Computed properties of Ti2Nb2RuAl7 (Imm2)

Ti2Nb2RuAl7 was modelled from Ti2Ta2CoAl7 (Imm2; itself made from TiAl2 by substitution) by replacing Ta by Nb, then replacing Co by Ru.

How was it computed?
We optimised the atoms and lattice with plane-wave r2SCAN in VASP, keeping the symmetry. We then ran TASK (VASP) on the result. For comparison we relaxed it with PBEsol (VASP) and the machine-learned potential PET-OMat-S.

Computing times, on virtual CPUs of a shared Intel Xeon server
Method | k-points | One run
r2SCAN (VASP) | 8×8×8 | 2.5 min on 16 CPUs
PBEsol (VASP) | 8×8×8 | 2.1 min on 4 CPUs
TASK (VASP) | 8×8×8 | 35 min on 6 CPUs
PET-OMat-S | n/a | under 1 s on 1 CPU
One run is the wall time to compute the 12-atom cell from scratch, at fixed geometry with those k-points, plus any analysis of its bands, orbitals and charges, which differs between methods.

TASK is a meta-GGA for band gaps, whose exchange depends strongly on the kinetic energy density, with LDA correlation. The density of states is a broadened average over interpolated bands, and can be 20% or more from the value at the Fermi level itself.

What does the calculation predict?
Formation energy (eV/atom): r2SCAN gives −0.463, PBEsol gives −0.404, PET-OMat-S gives −0.408
Volume per atom (Å³): r2SCAN gives 15.57, PBEsol gives 15.40, PET-OMat-S gives 15.83
Bulk modulus (GPa): PET-OMat-S gives 130
Density of states within 0.4 eV of E_F (states/eV per atom): r2SCAN gives 0.53, PBEsol gives 0.58, TASK gives 0.48

It has no band gap in r2SCAN.

What is known of its stability?
At 0 K, PET-OMat-S finds no imaginary vibration in a supercell of 48 atoms.

Where are the atoms?
The crystal is orthorhombic (Imm2). Its primitive cell in POSCAR format:
Ti2Nb2RuAl7
1.0
0 3.9751 0
3.9175 0 0
-1.9588 1.9875 -11.9952
Al Ti Ru Nb
7 2 1 2
Direct
0.4216 0.5784 0.1568
0.2497 0.7503 0.5005
0.7499 0.2501 0.5002
0.8383 0.6617 0.3234
0.661 0.839 0.6781
0.5009 0.9991 0.9981
0.5781 0.4219 0.8439
0.9238 0.0762 0.1523
0.0782 0.9218 0.8437
0.9977 0.5023 0.0047
0.1704 0.3296 0.6592
0.3305 0.1695 0.3391